Orthorhombic RuFe2 from first principles

The starting structure is that of Fe (Im-3m), with 1/3 of the Fe replaced by Ru in one ordered arrangement.

Structure relaxed by PBE in the program VASP. Relaxed separately: the machine-learned potential SevenNet-0.

Computing times, on virtual CPUs of a shared server
Method | k-points | One run
PBE (VASP) | 16×16×16 | 2.3 min on 8 CPUs
SevenNet-0 | n/a | under 1 s on 1 CPU
One run is the wall time to compute the 3-atom cell from scratch, at fixed geometry with those k-points, plus any analysis of its bands, orbitals and charges, which differs between methods.

The density of states is a broadened average over interpolated bands, and can be 20% or more from the value at the Fermi level itself. The Fermi velocity is from interpolated bands, which at times puts it 10 to 20% too low. Bulk RuFe2 was computed with parallel spins. At its relaxed geometry under PBE, the lower of two antiparallel starts ends within 15 meV per magnetic atom, so the true order is left open.

The crystal is orthorhombic, Fmmm (No. 69), with a = 2.864 Å, b = 4.282 Å, c = 12.444 Å. Its sites are Fe 8i (0, 0, 0.3291); Ru 4a (0, 0, 0).

Property | PBE | SevenNet-0
Formation energy (eV/atom) | 0.175 | 0.169
Spin moment per atom (μB) | 1.88 | n/a
Volume per atom (Å³) | 12.72 | 12.04
Bulk modulus (GPa) | n/a | 227
Density of states at E_F (states/eV per atom) | 1.10 | n/a
Mean Fermi velocity (10⁵ m/s) | 3.4 | n/a

It has no band gap in PBE, and the states at the Fermi level are mainly Fe d and Ru d.

At 0 K, SevenNet-0 finds it unstable, with imaginary vibration in a supercell of 48 atoms (down to 51i cm⁻¹). In PBE it is unstable against its elements.